Relaxed structures: CdZn2SeTe2

In CdZn2SeTe2, every Zn atom was replaced by Mg, Hg or Pb. Each began in the structure of CdZn2SeTe2, and the atoms and the lattice relaxed within its symmetry.

CdMg2SeTe2 (P3m1), relaxed in PBEsol (VASP):
{"group": "P3m1", "cell": {"a": 4.456, "c": 10.871}, "sites": [["Cd", "1c", "2/3", "1/3", 0.1679], ["Mg", "1a", 0, 0, 0.5167], ["Mg", "1b", "1/3", "2/3", 0.8151], ["Se", "1a", 0, 0, 0.7534], ["Te", "1b", "1/3", "2/3", 0.0714], ["Te", "1c", "2/3", "1/3", 0.4255]]}

CdMg2SeTe2 (P3m1), relaxed in PBE (GPAW):
{"group": "P3m1", "cell": {"a": 4.508, "c": 11.011}, "sites": [["Cd", "1c", "2/3", "1/3", 0.1682], ["Mg", "1a", 0, 0, 0.5165], ["Mg", "1b", "1/3", "2/3", 0.8155], ["Se", "1a", 0, 0, 0.7525], ["Te", "1b", "1/3", "2/3", 0.071], ["Te", "1c", "2/3", "1/3", 0.4263]]}

CdMg2SeTe2 (P3m1), relaxed in r2SCAN (VASP):
{"group": "P3m1", "cell": {"a": 4.473, "c": 10.947}, "sites": [["Cd", "1c", "2/3", "1/3", 0.1687], ["Mg", "1a", 0, 0, 0.5171], ["Mg", "1b", "1/3", "2/3", 0.815], ["Se", "1a", 0, 0, 0.7522], ["Te", "1b", "1/3", "2/3", 0.07], ["Te", "1c", "2/3", "1/3", 0.427]]}

CdHg2SeTe2 (P3m1), relaxed in PBE (GPAW):
{"group": "P3m1", "cell": {"a": 4.605, "c": 11.263}, "sites": [["Cd", "1c", "2/3", "1/3", 0.1667], ["Hg", "1a", 0, 0, 0.5106], ["Hg", "1b", "1/3", "2/3", 0.8229], ["Se", "1a", 0, 0, 0.7511], ["Te", "1b", "1/3", "2/3", 0.0788], ["Te", "1c", "2/3", "1/3", 0.4198]]}

CdPb2SeTe2 (P3m1), unstable to distortion according to a learned potential, relaxed in PBEsol (VASP):
{"group": "P3m1", "cell": {"a": 4.548, "c": 13.058}, "sites": [["Cd", "1c", "2/3", "1/3", 0.1687], ["Pb", "1a", 0, 0, 0.5073], ["Pb", "1b", "1/3", "2/3", 0.8425], ["Se", "1a", 0, 0, 0.7465], ["Te", "1b", "1/3", "2/3", 0.0968], ["Te", "1c", "2/3", "1/3", 0.3882]]}

CdPb2SeTe2 (P3m1), unstable to distortion according to a learned potential, relaxed in PBE (GPAW):
{"group": "P3m1", "cell": {"a": 4.651, "c": 13.182}, "sites": [["Cd", "1c", "2/3", "1/3", 0.1673], ["Pb", "1a", 0, 0, 0.5059], ["Pb", "1b", "1/3", "2/3", 0.8413], ["Se", "1a", 0, 0, 0.7481], ["Te", "1b", "1/3", "2/3", 0.0979], ["Te", "1c", "2/3", "1/3", 0.3895]]}

CdPb2SeTe2 (P3m1), unstable to distortion according to a learned potential, relaxed in r2SCAN (VASP):
{"group": "P3m1", "cell": {"a": 4.592, "c": 13.212}, "sites": [["Cd", "1c", "2/3", "1/3", 0.1683], ["Pb", "1a", 0, 0, 0.5067], ["Pb", "1b", "1/3", "2/3", 0.8419], ["Se", "1a", 0, 0, 0.7474], ["Te", "1b", "1/3", "2/3", 0.0972], ["Te", "1c", "2/3", "1/3", 0.3886]]}
